Relaxed structures: Ru2B3

Biaxial strain was applied to Ru2B3 in the (0001) plane. Positive strain is tensile. The atoms and the rest of the lattice relaxed, so that the only stress is the imposed one.

Ru2B3 (P63/mmc), relaxed in PBEsol:
{"group": "P6_3/mmc", "cell": {"a": 2.891, "c": 12.749}, "sites": [["B", "2d", "1/3", "2/3", 0.75], ["B", "4f", "1/3", "2/3", 0.5308], ["Ru", "4f", "1/3", "2/3", 0.1401]]}

Ru2B3 (P63/mmc), -1% biaxial strain in the (0001) plane, relaxed in PBEsol:
{"group": "P6_3/mmc", "cell": {"a": 2.863, "c": 12.802}, "sites": [["B", "2d", "1/3", "2/3", 0.75], ["B", "4f", "1/3", "2/3", 0.5305], ["Ru", "4f", "1/3", "2/3", 0.1401]]}

Ru2B3 (P63/mmc), -0.5% biaxial strain in the (0001) plane, relaxed in PBEsol:
{"group": "P6_3/mmc", "cell": {"a": 2.877, "c": 12.775}, "sites": [["B", "2d", "1/3", "2/3", 0.75], ["B", "4f", "1/3", "2/3", 0.5306], ["Ru", "4f", "1/3", "2/3", 0.1401]]}

Ru2B3 (P63/mmc), +0.5% biaxial strain in the (0001) plane, relaxed in PBEsol:
{"group": "P6_3/mmc", "cell": {"a": 2.906, "c": 12.723}, "sites": [["B", "2d", "1/3", "2/3", 0.75], ["B", "4f", "1/3", "2/3", 0.5309], ["Ru", "4f", "1/3", "2/3", 0.1401]]}

Ru2B3 (P63/mmc), +1% biaxial strain in the (0001) plane, relaxed in PBEsol:
{"group": "P6_3/mmc", "cell": {"a": 2.92, "c": 12.697}, "sites": [["B", "2d", "1/3", "2/3", 0.75], ["B", "4f", "1/3", "2/3", 0.5311], ["Ru", "4f", "1/3", "2/3", 0.14]]}

Ru2B3 (P63/mmc), +1% biaxial strain in the (0001) plane, other dimensions held, relaxed in PBEsol:
{"group": "P6_3/mmc", "cell": {"a": 2.92, "c": 12.749}, "sites": [["B", "2d", "1/3", "2/3", 0.75], ["B", "4f", "1/3", "2/3", 0.531], ["Ru", "4f", "1/3", "2/3", 0.14]]}
